Relaxed structures: MgCu2SnTe4

In MgCu2SnTe4, one Te atom in 16 was replaced by Sb or I. All runs used one cell of 32 atoms, in which the atoms and the lattice relaxed.

Sb substituting for Te in MgCu2SnTe4 (P-42m), 1 in 16, relaxed in r2SCAN:
32
Lattice="-6.2108 -6.1949 -6.1997 6.1949 6.2108 -6.1997 6.2307 -6.2307 6.2155" pbc="T T T"
Mg 3.089 3.114 -9.281
Te -4.632 -4.653 -7.553
Te 1.59 -4.65 -7.552
Te -1.55 -1.571 -7.553
Te 4.672 -1.563 -7.571
Te 1.558 1.567 -7.545
Te 4.636 4.645 -7.545
Cu 3.106 -6.222 -6.165
Cu 0.016 -3.12 -6.19
Cu 3.115 -0.012 -6.208
Sb -1.639 -4.564 -4.918
Te 4.646 -4.626 -4.831
Te 1.577 -1.57 -4.823
Te 4.624 1.579 -4.823
Sn -0.09 -6.113 -3.189
Mg -3.078 -9.294 -3.079
Mg 3.109 -9.312 -3.062
Sn 6.212 -6.205 -3.09
Mg 3.091 -3.125 -3.079
Sn 6.199 0.004 -3.093
Te 1.571 -4.68 -1.371
Te 4.658 -1.598 -1.352
Cu 0.036 -9.314 0.002
Cu 3.111 -6.239 0.002
Cu 0.02 -3.122 -0.008
Cu 6.23 -3.114 0.035
Cu 3.128 -0.024 0.01
Te 1.583 -7.786 1.4
Te 4.633 -4.654 1.369
Te 1.578 -1.585 1.377
Te 7.789 -1.586 1.416
Sn 6.213 -6.22 3.11

Sb substituting for Te in MgCu2SnTe4 (P-42m), 1 in 16, relaxed in PBEsol:
32
Lattice="-6.169 -6.1508 -6.1541 6.1508 6.169 -6.1541 6.1799 -6.1799 6.1723" pbc="T T T"
Mg 3.088 -3.053 -9.203
Mg 3.07 3.09 -9.208
Te -4.597 -4.619 -7.47
Te 1.579 -4.612 -7.469
Te -1.541 -1.563 -7.47
Te 4.637 -1.546 -7.491
Te 1.551 1.559 -7.465
Te 4.601 4.608 -7.465
Cu 3.094 -0.006 -6.162
Cu 3.079 -6.174 -6.115
Cu 0.028 -3.082 -6.147
Sb -1.639 -4.521 -4.923
Te 4.598 -4.576 -4.821
Te 1.575 -1.556 -4.81
Te 4.579 1.581 -4.813
Sn -0.102 -6.058 -3.17
Sn 6.156 -6.15 -3.068
Sn 6.148 0.012 -3.071
Mg 3.077 -9.237 -3.029
Mg 3.062 -3.097 -3.049
Te 1.555 -4.646 -1.337
Te 4.621 -1.588 -1.315
Cu 0.032 -9.243 0.006
Cu 3.083 -6.192 0.006
Cu 0.015 -3.103 -0.007
Cu 6.183 -3.088 0.039
Cu 3.091 -0.037 0.007
Te 4.585 -4.607 1.333
Te 1.565 -1.584 1.344
Te 1.574 -7.734 1.37
Te 7.731 -1.572 1.387
Sn 6.159 -6.165 3.086

I substituting for Te in MgCu2SnTe4 (P-42m), 1 in 16, relaxed in r2SCAN:
32
Lattice="-6.2537 -6.2136 -6.2367 6.2136 6.2537 -6.2367 6.2723 -6.2723 6.2768" pbc="T T T"
Mg 3.093 -3.098 -9.311
Te 1.575 -4.667 -7.577
Te 1.576 1.582 -7.606
Te 4.651 4.658 -7.606
Te 4.616 -1.623 -7.518
Cu 0.104 -2.943 -6.4
Cu 6.227 -3.127 -6.172
Cu 3.103 0.007 -6.207
Cu 6.226 3.131 -6.207
I -1.681 -4.553 -4.929
Te 4.642 1.592 -4.858
Te 4.642 -4.654 -4.831
Te 1.578 -1.567 -4.825
Sn 6.237 -6.214 -3.091
Mg 3.118 -3.113 -3.074
Sn 6.215 0.019 -3.104
Mg 3.113 3.121 -3.13
Sn 0.078 -6.312 -2.984
Mg 9.292 -3.058 -3.047
Te 1.561 -10.888 -1.366
Te 4.654 -7.795 -1.366
Te 1.643 -4.636 -1.281
Te 4.687 -1.595 -1.341
Cu 2.963 -0.124 -0.163
Cu 6.271 -3.147 0.036
Cu 9.38 -0.038 0.036
Cu 3.147 -6.247 0.064
Te 1.588 -7.822 1.406
Te 4.674 -4.662 1.405
Te 1.587 -1.598 1.412
Te 7.872 -1.639 1.383
Sn 6.234 -6.257 3.146

I substituting for Te in MgCu2SnTe4 (P-42m), 1 in 16, relaxed in PBEsol:
32
Lattice="-6.1989 -6.159 -6.1933 6.159 6.1989 -6.1933 6.2155 -6.2155 6.2332" pbc="T T T"
Mg 3.058 -3.067 -9.251
Te 1.565 -4.621 -7.503
Te 1.568 1.57 -7.528
Te 4.609 4.611 -7.528
Te 4.571 -1.612 -7.445
Cu 0.064 -2.958 -6.319
Cu 3.072 0.004 -6.163
Cu 6.175 3.107 -6.163
Cu 6.176 -3.101 -6.134
I -1.649 -4.53 -4.916
Te 4.594 1.585 -4.854
Te 4.591 -4.604 -4.826
Te 1.559 -1.56 -4.819
Sn 6.177 -6.157 -3.069
Mg 3.087 -3.078 -3.058
Sn 6.159 0.02 -3.084
Mg 3.081 3.098 -3.112
Sn 0.075 -6.254 -2.961
Mg 9.208 -3.029 -3.025
Te 1.558 -10.788 -1.333
Te 4.609 -7.737 -1.333
Te 1.632 -4.591 -1.252
Te 4.641 -1.585 -1.31
Cu 2.978 -0.084 -0.126
Cu 6.212 -3.116 0.028
Cu 9.295 -0.033 0.028
Cu 3.121 -6.196 0.06
Te 7.797 -1.618 1.348
Te 1.579 -7.758 1.369
Te 4.624 -4.611 1.367
Te 1.58 -1.579 1.374
Sn 6.176 -6.197 3.124
